Relaxed structures: PbSnPAs

In PbSnPAs, every Sn atom was replaced by Si or Ge. Each began in the structure of PbSnPAs, and the atoms and the lattice relaxed within its symmetry.

PbSiPAs (R3m), unstable to distortion according to a learned potential, relaxed in PBE+D3(BJ) (VASP):
{"group": "R3m", "cell": {"a": 3.84, "c": 25.619}, "sites": [["As", "3a", 0, 0, 0.1417], ["P", "3a", 0, 0, 0.6012], ["Pb", "3a", 0, 0, 0.9916], ["Si", "3a", 0, 0, 0.5155]]}

PbGePAs (R3m), unstable to distortion according to a learned potential, relaxed in PBE+D3(BJ) (VASP):
{"group": "R3m", "cell": {"a": 3.927, "c": 25.847}, "sites": [["As", "3a", 0, 0, 0.1395], ["Ge", "3a", 0, 0, 0.5151], ["P", "3a", 0, 0, 0.6037], ["Pb", "3a", 0, 0, 0.9917]]}

PbGePAs (R3m), held on the lattice of PbSnPAs, relaxed in PBE+D3(BJ) (VASP):
{"group": "R3m", "cell": {"a": 4.118, "c": 26.437}, "sites": [["As", "3a", 0, 0, 0.143], ["Ge", "3a", 0, 0, 0.516], ["P", "3a", 0, 0, 0.6034], ["Pb", "3a", 0, 0, 0.9875]]}
